Relaxed structures: BiTaC2

In BiTaC2, every Bi atom was replaced by P or Sb. Each began in the structure of BiTaC2, and the atoms and the lattice relaxed within its symmetry.

SbTaC2 (P3m1), unstable to distortion according to a learned potential, relaxed in PBE+D3(BJ) (VASP):
{"group": "P3m1", "cell": {"a": 3.423, "c": 20.101}, "sites": [["C", "1a", 0, 0, 0.3616], ["C", "1a", 0, 0, 0.8601], ["C", "1b", "1/3", "2/3", 0.7233], ["C", "1b", "1/3", "2/3", 0.9881], ["C", "1c", "2/3", "1/3", 0.2159], ["C", "1c", "2/3", "1/3", 0.5883], ["Sb", "1a", 0, 0, 0.5366], ["Sb", "1b", "1/3", "2/3", 0.1646], ["Sb", "1c", "2/3", "1/3", 0.324], ["Ta", "1a", 0, 0, 0.9626], ["Ta", "1b", "1/3", "2/3", 0.8281], ["Ta", "1c", "2/3", "1/3", 0.6929]]}
